Relaxed structures: CaMg2N2

In CaMg2N2, a fraction x of the N atoms was replaced by As. Every composition used one cell of 10 atoms with 4 of these sites, and the atoms and the lattice relaxed.

CaMg2N2 (P-3m1), relaxed in LDA (VASP):
{"group": "P-3m1", "cell": {"a": 3.492, "c": 5.954}, "sites": [["Ca", "1b", 0, 0, 0.5], ["Mg", "2d", "1/3", "2/3", 0.1418], ["N", "2d", "1/3", "2/3", 0.7642]]}

CaMg2AsN (C2/m), relaxed in LDA (VASP):
{"group": "C2/m", "cell": {"a": 15.677, "b": 4.072, "c": 6.413, "beta": 95.95}, "sites": [["As", "4i", 0.1307, 0.5, 0.8707], ["Ca", "4i", 0.1838, 0, 0.1621], ["Mg", "4i", 0.0433, 0.5, 0.2285], ["Mg", "4i", 0.0717, 0, 0.6418], ["N", "4i", 0.0633, 0, 0.3231]]}

CaMg2AsN (C2/m), relaxed in r2SCAN (our DFT code):
{"group": "C2/m", "cell": {"a": 15.874, "b": 4.125, "c": 6.522, "beta": 95.85}, "sites": [["As", "4i", 0.1298, 0.5, 0.8683], ["Ca", "4i", 0.1834, 0, 0.1606], ["Mg", "4i", 0.0427, 0.5, 0.228], ["Mg", "4i", 0.0712, 0, 0.6407], ["N", "4i", 0.0632, 0, 0.3248]]}

CaMg2As2 (C2/m), relaxed in PBE (our DFT code):
{"group": "C2/m", "cell": {"a": 7.579, "b": 4.377, "c": 7.141, "beta": 90.0}, "sites": [["As", "4i", 0.1667, 0.5, 0.7488], ["Ca", "2c", 0, 0, 0.5], ["Mg", "4i", 0.1667, 0.5, 0.1338]]}

CaMg2As2 (C2/m), relaxed in LDA (VASP):
{"group": "C2/m", "cell": {"a": 7.434, "b": 4.293, "c": 6.948, "beta": 90.0}, "sites": [["As", "4i", 0.1667, 0.5, 0.7454], ["Ca", "2c", 0, 0, 0.5], ["Mg", "4i", 0.1667, 0.5, 0.1351]]}
